Computed properties of Ga5N2Sb3 (Imm2)

This crystal was built from Ga5N2P3 (Imm2; itself made from GaP by substitution) by replacing P by Sb.

r2SCAN: meta-GGA DFT (our DFT code), gave the structure
PET-OMAD-S: machine-learned potential, relaxed for itself
SOGGA: plane-wave DFT (VASP), relaxed for itself

Computing times, on virtual CPUs of a shared Intel Xeon server
Method | k-points | One run
r2SCAN (our DFT code) | 9×9×9 | 3.2 min on 2 CPUs
SOGGA (VASP) | 9×9×9 | not given
r2SCAN+SOC (our DFT code) | 9×9×9 | 4.7 min on 4 CPUs
HSE06 (our DFT code) | 9×9×9 | 2.3 min on 16 CPUs
PET-OMAD-S | n/a | under 1 s on 1 CPU
One run is the wall time to compute the 10-atom cell from scratch, at fixed geometry with those k-points, plus any analysis of its bands, orbitals and charges, which differs between methods.

The cell's proportions changed by 39% as it relaxed. A machine-learned potential finds that this structure, once disturbed, distorts and gains at least 6 meV per atom. SOGGA is a GGA for solids, which keeps the gradient expansion to second order. The density of states is a broadened average over interpolated bands, and can be 20% or more from the value at the Fermi level itself.

Property | Method and value
Formation energy (eV/atom) | r2SCAN gives −0.065, PET-OMAD-S gives −0.078, SOGGA gives −0.112
Volume per atom (Å³) | r2SCAN gives 18.86, PET-OMAD-S gives 18.60, SOGGA gives 18.27
Density of states at E_F (states/eV per atom) | r2SCAN gives 0.22, SOGGA gives 0.24
Highest phonon at Γ (cm⁻¹) | r2SCAN gives 616, PET-OMAD-S gives 605

It has no band gap in r2SCAN, and the states at the Fermi level are mainly Sb p, Ga p and Ga s. It has none in HSE06 either. Local-orbital PBEsol in the program CP2K has no result, as it failed a test of convergence.

At 0 K, r2SCAN finds it unstable, with imaginary vibration at the zone centre (down to 48i cm⁻¹).

The crystal is orthorhombic (Imm2). Its primitive cell in extended XYZ format, in Å:
10
Lattice="-3.2494 0 0 0 0 -5.1075 1.6247 -11.3618 -2.5538" pbc="T T T"
N -1.625 -4.964 -1.448
N 0 -6.398 -4.002
Sb -1.625 -8.604 -6.717
Sb -1.625 0 -1.696
Sb 0 -2.758 -4.164
Ga 0 -5.137 -5.47
Ga 0 0 -4.336
Ga -1.625 -6.224 -2.916
Ga -1.625 -2.935 -1.863
Ga 0 -8.427 -4.417